Na2AlF5 (Immm)

This crystal was modelled from Ag2AlF5 (Immm) by replacing Ag by Na.

Method
PBEsol: plane-wave DFT (VASP), gave the structure
HSE06: hybrid DFT (VASP), at the PBEsol geometry
PET-MAD-S 1.6: machine-learned potential, relaxed for itself

Computing times, on virtual CPUs of a shared AMD EPYC server
Method | k-points | One run
PBEsol (VASP) | 10×10×10 | not given
r2SCAN (Quantum ESPRESSO) | 10×10×10 | 5.1 min on 16 CPUs
mTASK (VASP) | 10×10×10 | not given
HSE06 (VASP) | 6×6×6 | not given
HSE06+BSE (VASP) | 6×6×6 | not given
PET-MAD-S 1.6 | n/a | under 1 s on 1 CPU
One run is the wall time to compute the 8-atom cell from scratch, at fixed geometry with those k-points, plus any analysis of its bands, orbitals and charges, which differs between methods. The time of a method with +BSE in its name includes its semilocal bands and screening, but not the run whose gap it borrows.

Structure
The crystal is orthorhombic (Immm). Its primitive cell in POSCAR format:
Na2AlF5
1.0
-3.6277 0 0
0 5.356 0
1.8138 -2.678 -5.0763
F Al Na
5 1 2
Direct
0.5 0 0
0.8726 0.1088 0.7451
0.1274 0.8912 0.2549
0.8726 0.6363 0.7451
0.1274 0.3637 0.2549
0 0 0
0.6781 0.6781 0.3561
0.3219 0.3219 0.6439

Na has 6 F at 2.35 to 2.36 Å; Al has 6 F at 1.81 Å.

Properties
Band gap (eV): PBEsol gives 6.40, HSE06 gives 8.70
Formation energy (eV/atom): PBEsol gives −3.221, PET-MAD-S 1.6 gives −3.497
Volume per atom (Å³): PBEsol gives 12.33, PET-MAD-S 1.6 gives 12.08
Bulk modulus (GPa): PBEsol gives 55, PET-MAD-S 1.6 gives 57
Shear modulus (GPa): PBEsol gives 31, PET-MAD-S 1.6 gives 33
Debye temperature from elasticity (K): PBEsol gives 473, PET-MAD-S 1.6 gives 490

In PBEsol the gap is indirect; the valence edge is mainly F p; the conduction edge is mainly Na s and F s. mTASK in the program VASP disagrees on the band gap, giving 11.62 eV. Excitons were added by the Bethe-Salpeter equation (HSE06+BSE, in VASP), on r2SCAN bands moved rigidly to the gap of HSE06. In tests, such excitons' binding energies lay 10 to 90% above those of published calculations. The ions are held still. In a polar crystal their screening weakens the real binding, at times severalfold if it is well under 1 eV. The equation's k-mesh and limited bands can put its refractive index 5% off, or 10% near the absorption edge. HSE06's gap is often 1 to 3 eV too narrow in a wide-gap crystal, and about 1 eV in a thin film, which puts the excitons too low by as much, and an index up to 15% too high. In HSE06+BSE, the lowest direct exciton's binding energy is 2.09 eV, the lowest bright exciton's energy is 7.06 eV and the mean refractive index at 589 nm is 1.36. The binding energy counts from the smallest direct gap, and that exciton is dark or weak.

Stability
At 0 K, PET-MAD-S 1.6 finds it unstable, with imaginary vibration in a supercell of 64 atoms (down to 29i cm⁻¹).